Relaxed structures: Zr3AlN

Biaxial strain was applied to Zr3AlN in the (010) plane. Positive strain is tensile. The atoms and the rest of the lattice relaxed, so that the only stress is the imposed one.

Zr3AlN (Cmcm), -0.8% biaxial strain in the (010) plane, relaxed in r2SCAN:
{"group": "Cmcm", "cell": {"a": 3.345, "b": 11.625, "c": 8.915}, "sites": [["Al", "4c", 0, 0.2536, 0.25], ["N", "4a", 0, 0, 0], ["Zr", "4c", 0, 0.0459, 0.75], ["Zr", "8f", 0, 0.3736, 0.5435]]}

Zr3AlN (Cmcm), -0.8% biaxial strain in the (010) plane, relaxed in PBEsol:
{"group": "Cmcm", "cell": {"a": 3.311, "b": 11.534, "c": 8.861}, "sites": [["Al", "4c", 0, 0.2538, 0.25], ["N", "4a", 0, 0, 0], ["Zr", "4c", 0, 0.0447, 0.75], ["Zr", "8f", 0, 0.3737, 0.5431]]}

Zr3AlN (Cmcm), -0.8% biaxial strain in the (010) plane, relaxed in HSE06:
{"group": "Cmcm", "cell": {"a": 3.329, "b": 11.591, "c": 8.899}, "sites": [["Al", "4c", 0, 0.2534, 0.25], ["N", "4a", 0, 0, 0], ["Zr", "4c", 0, 0.0453, 0.75], ["Zr", "8f", 0, 0.3743, 0.5427]]}

Zr3AlN (Cmcm), +0.8% biaxial strain in the (010) plane, relaxed in r2SCAN:
{"group": "Cmcm", "cell": {"a": 3.399, "b": 11.472, "c": 9.059}, "sites": [["Al", "4c", 0, 0.2517, 0.25], ["N", "4a", 0, 0, 0], ["Zr", "4c", 0, 0.0449, 0.75], ["Zr", "8f", 0, 0.3733, 0.542]]}

Zr3AlN (Cmcm), +0.8% biaxial strain in the (010) plane, relaxed in PBEsol:
{"group": "Cmcm", "cell": {"a": 3.365, "b": 11.375, "c": 9.004}, "sites": [["Al", "4c", 0, 0.2516, 0.25], ["N", "4a", 0, 0, 0], ["Zr", "4c", 0, 0.0435, 0.75], ["Zr", "8f", 0, 0.3734, 0.5412]]}

Zr3AlN (Cmcm), +0.8% biaxial strain in the (010) plane, relaxed in HSE06:
{"group": "Cmcm", "cell": {"a": 3.382, "b": 11.443, "c": 9.042}, "sites": [["Al", "4c", 0, 0.2515, 0.25], ["N", "4a", 0, 0, 0], ["Zr", "4c", 0, 0.0442, 0.75], ["Zr", "8f", 0, 0.3739, 0.5411]]}

Zr3AlN (Cmcm), +1.6% biaxial strain in the (010) plane, relaxed in r2SCAN:
{"group": "Cmcm", "cell": {"a": 3.426, "b": 11.404, "c": 9.131}, "sites": [["Al", "4c", 0, 0.2509, 0.25], ["N", "4a", 0, 0, 0], ["Zr", "4c", 0, 0.0445, 0.75], ["Zr", "8f", 0, 0.3732, 0.5414]]}

Zr3AlN (Cmcm), +1.6% biaxial strain in the (010) plane, relaxed in PBEsol:
{"group": "Cmcm", "cell": {"a": 3.391, "b": 11.304, "c": 9.075}, "sites": [["Al", "4c", 0, 0.2507, 0.25], ["N", "4a", 0, 0, 0], ["Zr", "4c", 0, 0.043, 0.75], ["Zr", "8f", 0, 0.3733, 0.5406]]}

Zr3AlN (Cmcm), +1.6% biaxial strain in the (010) plane, relaxed in HSE06:
{"group": "Cmcm", "cell": {"a": 3.409, "b": 11.376, "c": 9.114}, "sites": [["Al", "4c", 0, 0.2507, 0.25], ["N", "4a", 0, 0, 0], ["Zr", "4c", 0, 0.0438, 0.75], ["Zr", "8f", 0, 0.3738, 0.5406]]}

Zr3AlN (Cmcm), +1.6% biaxial strain in the (010) plane, other dimensions held, relaxed in r2SCAN:
{"group": "Cmcm", "cell": {"a": 3.426, "b": 11.545, "c": 9.131}, "sites": [["Al", "4c", 0, 0.2517, 0.25], ["N", "4a", 0, 0, 0], ["Zr", "4c", 0, 0.0445, 0.75], ["Zr", "8f", 0, 0.3739, 0.5416]]}

Zr3AlN (Cmcm), +1.6% biaxial strain in the (010) plane, other dimensions held, relaxed in PBEsol:
{"group": "Cmcm", "cell": {"a": 3.391, "b": 11.452, "c": 9.075}, "sites": [["Al", "4c", 0, 0.2514, 0.25], ["N", "4a", 0, 0, 0], ["Zr", "4c", 0, 0.043, 0.75], ["Zr", "8f", 0, 0.3741, 0.5407]]}

Zr3AlN (Cmcm), +1.6% biaxial strain in the (010) plane, other dimensions held, relaxed in HSE06:
{"group": "Cmcm", "cell": {"a": 3.409, "b": 11.512, "c": 9.114}, "sites": [["Al", "4c", 0, 0.2515, 0.25], ["N", "4a", 0, 0, 0], ["Zr", "4c", 0, 0.0438, 0.75], ["Zr", "8f", 0, 0.3745, 0.5408]]}
